Relaxed structures: RuFe3Sn4

In RuFe3Sn4, every Sn atom was replaced by C or Pb. Each began in the structure of RuFe3Sn4, and the atoms and the lattice relaxed within its symmetry.

RuFe3Pb4 (R3), held on the lattice of RuFe3Sn4, spin-polarized, relaxed in PBEsol (GPAW):
{"group": "R3", "cell": {"a": 7.116, "c": 8.752}, "sites": [["Fe", "9b", 0.0226, 0.764, 0.6194], ["Pb", "3a", 0, 0, 0.8387], ["Pb", "9b", 0.1065, 0.3969, 0.0539], ["Ru", "3a", 0, 0, 0.1415]]}
